Crystal record: Hf2ZrSn2Se10 (P-3m1)

The starting structure is that of HfSe2 (P-3m1), with 2/5 of the Hf replaced by Sn and 1/5 of the Hf replaced by Zr in one ordered arrangement.

Method
HSE06+D3: hybrid DFT (VASP), gave the structure
r2SCAN+D3(BJ): meta-GGA DFT (VASP), relaxed for itself
PET-MAD-S 1.6+D3(BJ): machine-learned potential, relaxed for itself

Computing times, on virtual CPUs of a shared Intel Xeon server
Method | k-points | One run
HSE06+D3 (VASP) | 4×4×1 | 14 min on 16 CPUs
r2SCAN+D3(BJ) (VASP) | 8×8×1 | 4.6 min on 2 CPUs
r2SCAN (VASP) | 8×8×1 | 46 min on 1 CPU
r2SCANh (VASP) | 5×5×1 | 11 min on 16 CPUs
PET-MAD-S 1.6+D3(BJ) | n/a | under 1 s on 1 CPU
One run is the wall time to compute the 15-atom cell from scratch, at fixed geometry with those k-points, plus any analysis of its bands, orbitals and charges, which differs between methods. Semilocal runs correct the energies, forces and stresses of HSE06+D3 (VASP) for a coarse k-mesh, and a single run's time leaves them out.

HSE06+D3 (VASP): In tests on layered crystals, this functional mostly had a layer's own lattice within 1%, but put the layers 2 to 3% too far apart. The HSE06+D3 k-mesh is coarse, which can put its gap about 0.05 eV off.

Structure
The crystal is trigonal (P-3m1). Its primitive cell in extended XYZ format, in Å:
15
Lattice="1.8873 -3.2689 0 1.8873 3.2689 0 0 0 31.7285" pbc="T T T"
Se 1.887 -1.09 1.618
Se 1.887 1.09 30.11
Se 1.887 -1.09 8.011
Se 1.887 1.09 4.767
Se 1.887 -1.09 14.299
Se 1.887 1.09 11.091
Se 1.887 -1.09 20.638
Se 1.887 1.09 17.429
Se 1.887 -1.09 26.961
Se 1.887 1.09 23.717
Zr 0 0 15.864
Sn 0 0 28.535
Sn 0 0 3.193
Hf 0 0 9.552
Hf 0 0 22.177

Stability
At 0 K, PET-MAD-S 1.6+D3(BJ) finds no imaginary vibration in a supercell of 60 atoms.

Properties
Band gap (eV): HSE06+D3 gives 1.10, r2SCAN+D3(BJ) gives 0.72
Formation energy (eV/atom): r2SCAN+D3(BJ) gives −1.116, PET-MAD-S 1.6+D3(BJ) gives −1.106
Volume per atom (Å³): HSE06+D3 gives 26.10, r2SCAN+D3(BJ) gives 25.68, PET-MAD-S 1.6+D3(BJ) gives 25.66
Bulk modulus (GPa): PET-MAD-S 1.6+D3(BJ) gives 35

In HSE06+D3 the gap is indirect. LDA in the program GPAW disagrees on the band gap, giving 0.25 eV. Rev-vdW-DF2 in the program VASP disagrees on the band gap, giving 0.29 eV.